VNi3Si8 (Cmmm)

This crystal was modelled from CoNi3Si8 (Cmmm; itself made from NiSi2 by substitution) by replacing Co by V.

How was it computed?
We optimised the atoms and lattice with plane-wave PBEsol, keeping the symmetry. For comparison we relaxed it with the machine-learned potential PET-OMat-S.

Computing times, on virtual CPUs of a shared Intel Xeon (Granite Rapids) server
Method | k-points | One run
PBEsol | 5×5×9 | 77 s on 1 CPU
r2SCAN | 5×5×9 | 69 s on 1 CPU
PET-OMat-S | n/a | under 1 s on 1 CPU
One run is the wall time to compute the 12-atom cell from scratch, at fixed geometry with those k-points, plus any analysis of its bands, orbitals and charges, which differs between methods.

A machine-learned potential finds that this structure, once disturbed, distorts and gains at least 13 meV per atom. The density of states is a broadened average over interpolated bands, and can be 20% or more from the value at the Fermi level itself. The properties listed below are for a state with no moment on Ni.

What does the calculation predict?
Method | Formation energy (eV/atom) | Volume per atom (Å³) | Bulk modulus (GPa) | Density of states within 0.4 eV of E_F (states/eV per atom)
PBEsol | −0.319 | 13.48 | n/a | 0.44
PET-OMat-S | −0.235 | 13.81 | 134 | n/a

It has no band gap in PBEsol, and the states at the Fermi level are mainly V d and Si p. The tight-binding model GFN1-xTB has no result, as it relaxes the crystal to another structure.

What is known of its stability?
At 0 K, PET-OMat-S finds it unstable, with imaginary vibration at the zone centre (down to 51i cm⁻¹).

Where are the atoms?
The crystal is orthorhombic (Cmmm). Its primitive cell in JSON:
{"lattice_angstrom": [[3.8791, -5.6455, 0.0], [3.8791, 5.6455, 0.0], [0.0, 0.0, 3.6941]], "species": ["Si", "Si", "Si", "Si", "Si", "Si", "Si", "Si", "V", "Ni", "Ni", "Ni"], "fractional": [[0.1373, 0.8627, 0.0], [0.3721, 0.6279, 0.0], [0.6279, 0.3721, 0.0], [0.8627, 0.1373, 0.0], [0.1286, 0.3769, 0.5], [0.3769, 0.1286, 0.5], [0.6231, 0.8714, 0.5], [0.8714, 0.6231, 0.5], [0.0, 0.0, 0.5], [0.0, 0.5, 0.0], [0.5, 0.0, 0.0], [0.5, 0.5, 0.5]]}